Relaxed structures: ScPb2TaO6

In ScPb2TaO6, every Pb atom was replaced by Ca, Sr or Sn. Each began in the structure of ScPb2TaO6, and the atoms and the lattice relaxed within its symmetry.

ScCa2TaO6 (Pmm2), held on the lattice of ScPb2TaO6, relaxed in PBE (VASP):
{"group": "Pmm2", "cell": {"a": 4.046, "b": 8.197, "c": 4.28}, "sites": [["Ca", "2g", 0, 0.2857, 0.8396], ["O", "1a", 0, 0, 0.5339], ["O", "1b", 0, 0.5, 0.4863], ["O", "1c", 0.5, 0, 0.0212], ["O", "1d", 0.5, 0.5, 0.9599], ["O", "2h", 0.5, 0.2374, 0.5291], ["Sc", "1d", 0.5, 0.5, 0.4253], ["Ta", "1c", 0.5, 0, 0.4555]]}
